RuNiAg (Fmm2)

This crystal was built from CoNiCu (Fmm2; itself made from Cu by substitution) by replacing Co by Ru, then replacing Cu by Ag.

PBE: plane-wave DFT (our DFT code), gave the structure
r2SCAN: meta-GGA DFT (our DFT code), at the PBE geometry
AM05: plane-wave DFT (VASP), at the PBE geometry
PBEsol: all-electron DFT (FLEUR), at the PBE geometry

Computing times, on virtual CPUs of a shared Intel Xeon (Granite Rapids) server
Method | k-points | One run
PBE (our DFT code) | 15×15×15 | 2.2 min on 4 CPUs
AM05 (VASP) | 15×15×15 | not given
PBEsol (FLEUR) | 15×15×15 | not given
r2SCAN (our DFT code) | 15×15×15 | 1.9 min on 6 CPUs
One run is the wall time to compute the 3-atom cell from scratch, at fixed geometry with those k-points, plus any analysis of its bands, orbitals and charges, which differs between methods.

A machine-learned potential finds that this structure, once disturbed, distorts and gains at least 115 meV per atom. The density of states is a broadened average over interpolated bands, and can be 20% or more from the value at the Fermi level itself. The Fermi velocity is from interpolated bands, which at times puts it 10 to 20% too low. Bulk RuNiAg was computed with parallel spins. At its relaxed geometry under PBE, the lower of two antiparallel starts ends within 15 meV per magnetic atom, so the true order is left open.

The crystal is orthorhombic (Fmm2). Its primitive cell in POSCAR format:
RuNiAg
1.0
1.3876 2.279 0
-1.3876 2.279 0
1.3876 0 6.8842
Ru Ni Ag
1 1 1
Direct
0.0115 0.9885 0.9769
0.6602 0.3398 0.6796
0.3282 0.6718 0.3435

Property | Method and value
Formation energy (eV/atom) | PBE gives 0.436
Spin moment per atom (μB) | PBE gives 0.46, r2SCAN gives 0.72, AM05 gives 0.34, PBEsol gives 0.37
Volume per atom (Å³) | PBE gives 14.51
Density of states at E_F (states/eV per atom) | PBE gives 1.45, r2SCAN gives 0.86, AM05 gives 1.59, PBEsol gives 1.54
Mean Fermi velocity (10⁵ m/s) | PBE gives 2.6, r2SCAN gives 4.1, AM05 gives 2.4, PBEsol gives 2.4

It has no band gap in PBE, and the states at the Fermi level are mainly Ru d and Ni d. The machine-learned potential SevenNet-0 has no result, as it relaxes the parent to another structure.

In PBE it is unstable against its elements.